Tetragonal SrHfSb2S2 from first principles

SrHfSb2S2 was built from SrHfSb2Te2 (P4mm; itself made from LaSbTe by substitution) by replacing Te by S.

How was it computed?
PBEsol: plane-wave DFT (VASP), gave the structure
PET-OMAD-S: machine-learned potential, relaxed for itself

Computing times, on virtual CPUs of a shared server
Method | k-points | One run
PBEsol (VASP) | 7×7×3 | 36 s on 1 CPU
HSEsol (VASP) | 4×4×2 | 4 min on 2 CPUs
PET-OMAD-S | n/a | under 1 s on 1 CPU
One run is the wall time to compute the 6-atom cell from scratch, at fixed geometry with those k-points, plus any analysis of its bands, orbitals and charges, which differs between methods.

A machine-learned potential finds that this structure, once disturbed, distorts and gains at least 58 meV per atom. The formation energy's elemental references include the S8 molecule.

Where are the atoms?
The crystal is tetragonal (P4mm). Its primitive cell in extended XYZ format, in Å:
6
Lattice="4.0287 0 0 0 4.0287 0 0 0 8.7172" pbc="T T T"
Sr 0 0 5.99
Sb 0 2.014 0.231
Sb 2.014 0 0.231
S 0 0 3.142
S 2.014 2.014 5.167
Hf 2.014 2.014 2.673

What is known of its stability?
At 0 K, PBEsol finds it unstable, with imaginary vibration at the zone centre (down to 98i cm⁻¹).

What does the calculation predict?
Property | Method and value
Formation energy (eV/atom) | PBEsol gives −1.026, PET-OMAD-S gives −1.041
Volume per atom (Å³) | PBEsol gives 23.58, PET-OMAD-S gives 23.74
Highest TO phonon at Γ (cm⁻¹) | PBEsol gives 284, PET-OMAD-S gives 284

It has no band gap in PBEsol.